Relaxed structures: Zr4TiNbN6

In Zr4TiNbN6, every Nb atom was replaced by V, Mo or Hf. Each began in the structure of Zr4TiNbN6, and the atoms and the lattice relaxed within its symmetry.

Zr4TiNbN6 (P3m1), relaxed in PBEsol:
{"group": "P3m1", "cell": {"a": 3.162, "c": 15.457}, "sites": [["N", "1a", 0, 0, 0.0009], ["N", "1a", 0, 0, 0.4948], ["N", "1b", "1/3", "2/3", 0.1739], ["N", "1b", "1/3", "2/3", 0.656], ["N", "1c", "2/3", "1/3", 0.3457], ["N", "1c", "2/3", "1/3", 0.8275], ["Nb", "1c", "2/3", "1/3", 0.5756], ["Ti", "1b", "1/3", "2/3", 0.4224], ["Zr", "1a", 0, 0, 0.2595], ["Zr", "1a", 0, 0, 0.7418], ["Zr", "1b", "1/3", "2/3", 0.9146], ["Zr", "1c", "2/3", "1/3", 0.0871]]}

Zr4TiVN6 (P3m1), relaxed in PBEsol:
{"group": "P3m1", "cell": {"a": 3.136, "c": 15.244}, "sites": [["N", "1a", 0, 0, 0.5028], ["N", "1a", 0, 0, 0.9991], ["N", "1b", "1/3", "2/3", 0.1757], ["N", "1b", "1/3", "2/3", 0.6484], ["N", "1c", "2/3", "1/3", 0.3516], ["N", "1c", "2/3", "1/3", 0.8214], ["Ti", "1b", "1/3", "2/3", 0.4301], ["V", "1c", "2/3", "1/3", 0.5755], ["Zr", "1a", 0, 0, 0.2628], ["Zr", "1a", 0, 0, 0.7343], ["Zr", "1b", "1/3", "2/3", 0.9111], ["Zr", "1c", "2/3", "1/3", 0.0872]]}

Zr4TiMoN6 (P3m1), relaxed in PBEsol:
{"group": "P3m1", "cell": {"a": 3.159, "c": 15.317}, "sites": [["Mo", "1c", "2/3", "1/3", 0.5758], ["N", "1a", 0, 0, 0.0002], ["N", "1a", 0, 0, 0.4968], ["N", "1b", "1/3", "2/3", 0.1747], ["N", "1b", "1/3", "2/3", 0.6534], ["N", "1c", "2/3", "1/3", 0.3487], ["N", "1c", "2/3", "1/3", 0.8242], ["Ti", "1b", "1/3", "2/3", 0.4263], ["Zr", "1a", 0, 0, 0.2606], ["Zr", "1a", 0, 0, 0.7389], ["Zr", "1b", "1/3", "2/3", 0.9132], ["Zr", "1c", "2/3", "1/3", 0.0872]]}
